Orthorhombic Zr6Ta3IrRh2 from first principles

Zr6Ta3IrRh2 was derived from Zr2TaRh (P4/mmm) by replacing 33.3% of the Rh by Ir in an ordered pattern.

Structure relaxed by r2SCAN in a DFT program. Relaxed separately: the hybrid HSE06 and PBEsol.

Computing times, on virtual CPUs of a shared AMD EPYC server
Method | k-points | One run
r2SCAN | 7×5×7 | 2 min on 1 CPU
PBEsol | 7×5×7 | 66 s on 1 CPU
r2SCAN+D3(BJ) | 7×5×7 | 57 s on 1 CPU
HSE06 | 7×5×7 | 49 s on 12 CPUs
HSEsol | 7×5×7 | 45 s on 12 CPUs
PBEsol+DMFT (w2dynamics) | 8×6×8 | not given
One run is the wall time to compute the 12-atom cell from scratch, at fixed geometry with those k-points, plus any analysis of its bands, orbitals and charges, which differs between methods. DMFT's k-points and times are for primitive cells, which can have fewer atoms, and one run covers its bands and all the iterations of its loop.

HSE06 tends to make a metal's bands too wide and its moments too large, so a GGA is often nearer to measurement. The density of states is a broadened average over interpolated bands, and can be 20% or more from the value at the Fermi level itself.

The crystal is orthorhombic (Cmmm). Its primitive cell in extended XYZ format, in Å:
12
Lattice="-3.2995 -3.2995 0 0 0 -6.9675 6.5966 -3.2971 0" pbc="T T T"
Zr 0 0 -5.121
Zr 3.302 -3.302 -5.118
Zr -0.005 -3.294 -5.118
Zr 0 0 -1.846
Zr 3.302 -3.302 -1.849
Zr -0.005 -3.294 -1.849
Ir -1.65 -1.65 -3.484
Rh 1.637 -4.936 -3.484
Rh 1.66 -1.66 -3.484
Ta -1.65 -1.65 0
Ta 1.642 -4.941 0
Ta 1.656 -1.656 0

At 0 K, r2SCAN finds it unstable, with imaginary vibration at the zone centre (down to 32i cm⁻¹). Its r2SCAN energy of mixing from Zr2TaRh and Zr2TaIr in the P4/mmm structure is −5 meV/atom.

Property | Method and value
Formation energy (eV/atom) | r2SCAN gives −0.412, HSE06 gives −0.467, PBEsol gives −0.383
Volume per atom (Å³) | r2SCAN gives 18.95, HSE06 gives 18.89, PBEsol gives 18.41
Bulk modulus (GPa) | PBEsol gives 164
Density of states within 0.4 eV of E_F (states/eV per atom) | r2SCAN gives 0.83, HSE06 gives 0.64, PBEsol gives 0.89

It has no band gap in r2SCAN, and the states at the Fermi level are mainly Zr d and Ta d. It has none in HSE06 or HSEsol either. Dynamical mean-field theory (PBEsol+DMFT in w2dynamics; U = 4.5 eV and J = 0.67 eV on Rh d) describes the paramagnet at 600 K. Such results depend on U and J. The paramagnet is a Fermi liquid. It has a mass enhancement of 1.0 and no large unscreened d moment.